Lu2Mn3Co4C3 (P6/mmm)

The starting structure is that of Dy2Co7B3 (P6/mmm), with the Co on one of its sites replaced by Mn, Dy replaced by Lu, and B replaced by C.

Method
VASP relaxed the atoms and the lattice in PBE, with PBE PAW potentials (C, Mn_pv, Co, Lu_3), a 520 eV cutoff, Gaussian smearing of 0.1 eV and 6×6×2 k-points along the computed cell's own vectors. The spins are collinear and spin–orbit coupling is left out, so no moment has an orbital part. An atom's moment is the part within a sphere round it, so the atoms' moments needn't add up to the cell's. In a test, such moments on V to Ni lay typically 0.2 to 0.4 μB from measured ordered moments. In a test, a search of spin orders like the one below ended with antiparallel spins for three in four known antiferromagnets, and with parallel ones for seven in eight ferromagnets.

Computing times, on virtual CPUs of a shared Intel Xeon server
Method | k-points | Work | Runs | Total CPU time
PBE (VASP) | 6×6×2 | 1 cell of 24 atoms, relaxed | 5 | 12 h
A total includes any relaxation, mostly from another method's geometry, and further runs for band edges, spin states, other properties or references, whose cells and meshes can differ.

The PBE formation energy is against the pure elements, each relaxed by the same method, and has no fitted corrections. In a test on known compounds, such values lay typically 0.05 eV per atom from measured enthalpies, and over 0.18 in one case of ten. It doesn't show whether the crystal is stable against other compounds.

Structure
The crystal is hexagonal (P6/mmm). Its 24-atom cell in fractional coordinates:
a, b, c = 4.979, 4.979, 12.606 Å; α, β, γ = 90°, 90°, 120°
C 0.3333 0.6667 0.7298
C 0.6667 0.3333 0.7298
C 0.6667 0.3333 0.2702
C 0.3333 0.6667 0.5
C 0.3333 0.6667 0.2702
C 0.6667 0.3333 0.5
Mn 0 0.5 0.8386
Mn 0.5 0 0.8386
Mn 0.5 0.5 0.1614
Mn 0.5 0.5 0.8386
Mn 0.5 0 0.1614
Mn 0 0.5 0.1614
Co 0 0.5 0.6145
Co 0.5 0 0.3856
Co 0.5 0.5 0.6145
Co 0 0.5 0.3856
Co 0.5 0 0.6145
Co 0.6667 0.3333 0
Co 0.3333 0.6667 0
Co 0.5 0.5 0.3856
Lu 0 0 0.268
Lu 0 0 0.5
Lu 0 0 0
Lu 0 0 0.732

Spin moments in μB, in the same order of atoms:
PBE: −0.05 −0.05 −0.05 −0.01 −0.05 −0.01 1.77 1.77 1.77 1.77 1.77 1.77 0.09 0.09 0.09 0.09 0.09 1.45 1.45 0.09 −0.09 0.01 −0.26 −0.09

Results
Property | Method and value
Net spin moment of the 24-atom cell | PBE gives 13.40 μB
Formation energy | PBE gives −0.110 eV/atom
Volume | PBE gives 11.28 Å³ per atom

In PBE the state given has parallel spins, and no gap or one of under 0.1 eV. Its spins started with sizes of 4 μB on Mn and 2.5 μB on Co. The crystal was first relaxed from a start with parallel spins, and two other patterns of signs were then tried at that geometry. The first state is the one given. The nearest other had antiparallel spins that don't cancel, with a net moment of 9.24 μB for this cell, and lay 16 meV per atom of Co or Mn above it. An order that wasn't tried may lie lower. The relaxation kept the symmetry of the atoms and their starting spins. Any distortions of under 0.02 Å were then averaged out.